Relaxed structures: Bi3Se4

In Bi3Se4, one Bi atom in 12 (site 1 of 2) was replaced by As, Sb or Pb. All runs used one cell of 28 atoms, in which the atoms and the lattice relaxed.

As substituting for Bi (site 1 of 2) in Bi3Se4 (R-3m), 1 in 12, relaxed in PBE+D3(BJ) (VASP):
{"group": "R-3m", "cell": {"a": 8.57, "c": 36.736}, "sites": [["As", "3a", 0, 0, 0], ["Bi", "6c", 0, 0, 0.4244], ["Bi", "9e", 0, 0.5, 0], ["Bi", "18h", 0.0025, 0.5013, 0.5706], ["Se", "6c", 0, 0, 0.1363], ["Se", "6c", 0, 0, 0.2891], ["Se", "18h", 0.0072, 0.5036, 0.1332], ["Se", "18h", 0.0203, 0.5101, 0.7084]]}

Sb substituting for Bi (site 1 of 2) in Bi3Se4 (R-3m), 1 in 12, relaxed in PBE+D3(BJ) (VASP):
{"group": "R-3m", "cell": {"a": 8.628, "c": 36.757}, "sites": [["Bi", "6c", 0, 0, 0.4278], ["Bi", "9e", 0, 0.5, 0], ["Bi", "18h", 0.0006, 0.5003, 0.5705], ["Sb", "3a", 0, 0, 0], ["Se", "6c", 0, 0, 0.135], ["Se", "6c", 0, 0, 0.2894], ["Se", "18h", 0.0022, 0.5011, 0.134], ["Se", "18h", 0.0063, 0.5031, 0.7099]]}

Pb substituting for Bi (site 1 of 2) in Bi3Se4 (R-3m), 1 in 12, relaxed in PBE+D3(BJ) (VASP):
{"group": "R-3m", "cell": {"a": 8.567, "c": 37.594}, "sites": [["Bi", "6c", 0, 0, 0.4296], ["Bi", "9e", 0, 0.5, 0], ["Bi", "18h", 0.0004, 0.5002, 0.4295], ["Pb", "3a", 0, 0, 0], ["Se", "6c", 0, 0, 0.1339], ["Se", "6c", 0, 0, 0.2895], ["Se", "18h", 0.0024, 0.5012, 0.8652], ["Se", "18h", 0.0073, 0.5037, 0.2884]]}
